Relaxed structures: Ag2ZnIn

In Ag2ZnIn, every In atom was replaced by Ga or Sn. Each began in the structure of Ag2ZnIn, and the atoms and the lattice relaxed within its symmetry.

Ag2ZnIn (Cmmm), relaxed in PBEsol (our DFT code):
{"group": "Cmmm", "cell": {"a": 5.914, "b": 7.731, "c": 3.047}, "sites": [["Ag", "4e", 0.25, 0.25, 0], ["In", "2d", 0, 0, 0.5], ["Zn", "2c", 0, 0.5, 0.5]]}

Ag2ZnIn (Cmmm), relaxed in BEEF-vdW (VASP):
{"group": "Cmmm", "cell": {"a": 6.131, "b": 8.07, "c": 3.158}, "sites": [["Ag", "4e", 0.25, 0.25, 0], ["In", "2d", 0, 0, 0.5], ["Zn", "2c", 0, 0.5, 0.5]]}

Ag2ZnIn (Cmmm), relaxed in HSE06 (our DFT code):
{"group": "Cmmm", "cell": {"a": 5.867, "b": 8.195, "c": 3.057}, "sites": [["Ag", "4e", 0.25, 0.25, 0], ["In", "2d", 0, 0, 0.5], ["Zn", "2c", 0, 0.5, 0.5]]}

Ag2ZnGa (Cmmm), unstable to distortion according to a learned potential, relaxed in PBEsol (our DFT code):
{"group": "Cmmm", "cell": {"a": 5.792, "b": 7.412, "c": 2.945}, "sites": [["Ag", "4e", 0.25, 0.25, 0], ["Ga", "2d", 0, 0, 0.5], ["Zn", "2c", 0, 0.5, 0.5]]}

Ag2ZnGa (Cmmm), unstable to distortion according to a learned potential, relaxed in BEEF-vdW (VASP):
{"group": "Cmmm", "cell": {"a": 6.062, "b": 7.57, "c": 3.081}, "sites": [["Ag", "4e", 0.25, 0.25, 0], ["Ga", "2d", 0, 0, 0.5], ["Zn", "2c", 0, 0.5, 0.5]]}

Ag2ZnGa (Cmmm), unstable to distortion according to a learned potential, relaxed in HSE06 (our DFT code) (doubtful: it relaxed to a cell whose proportions differ from the given one's by over 8%):
{"group": "Cmmm", "cell": {"a": 5.718, "b": 8.011, "c": 2.911}, "sites": [["Ag", "4e", 0.25, 0.25, 0], ["Ga", "2d", 0, 0, 0.5], ["Zn", "2c", 0, 0.5, 0.5]]}

Ag2ZnSn (Cmmm), unstable to distortion according to a learned potential, relaxed in PBEsol (our DFT code):
{"group": "Cmmm", "cell": {"a": 5.777, "b": 8.429, "c": 2.986}, "sites": [["Ag", "4e", 0.25, 0.25, 0], ["Sn", "2d", 0, 0, 0.5], ["Zn", "2c", 0, 0.5, 0.5]]}

Ag2ZnSn (Cmmm), unstable to distortion according to a learned potential, relaxed in BEEF-vdW (VASP):
{"group": "Cmmm", "cell": {"a": 6.008, "b": 8.817, "c": 3.055}, "sites": [["Ag", "4e", 0.25, 0.25, 0], ["Sn", "2d", 0, 0, 0.5], ["Zn", "2c", 0, 0.5, 0.5]]}

Ag2ZnSn (Cmmm), unstable to distortion according to a learned potential, relaxed in HSE06 (our DFT code) (doubtful: it relaxed to a cell whose proportions differ from the given one's by over 8%):
{"group": "Cmmm", "cell": {"a": 5.836, "b": 8.257, "c": 3.193}, "sites": [["Ag", "4e", 0.25, 0.25, 0], ["Sn", "2d", 0, 0, 0.5], ["Zn", "2c", 0, 0.5, 0.5]]}
